Relaxed structures: NbH2

In NbH2, every Nb atom was replaced by Ti, V or La. Each began in the structure of NbH2, and the atoms and the lattice relaxed within its symmetry.

NbH2 (Fm-3m), relaxed in LDA (GPAW):
{"group": "Fm-3m", "cell": {"a": 4.483}, "sites": [["H", "8c", 0.25, 0.25, 0.25], ["Nb", "4a", 0, 0, 0]]}

VH2 (Fm-3m), held on the lattice of NbH2, spin-polarized, relaxed in LDA (GPAW):
{"group": "Fm-3m", "cell": {"a": 4.483}, "sites": [["H", "8c", 0.25, 0.25, 0.25], ["V", "4a", 0, 0, 0]]}

VH2 (Fm-3m), held on the lattice of NbH2, spin-polarized, relaxed in r2SCAN (our DFT code) (doubtful):
{"group": "Fm-3m", "cell": {"a": 4.547}, "sites": [["H", "8c", 0.25, 0.25, 0.25], ["V", "4a", 0, 0, 0]]}

VH2 (Fm-3m), held on the lattice of NbH2, spin-polarized, relaxed in PBE (SIESTA) (doubtful):
{"group": "Fm-3m", "cell": {"a": 4.562}, "sites": [["H", "8c", 0.25, 0.25, 0.25], ["V", "4a", 0, 0, 0]]}
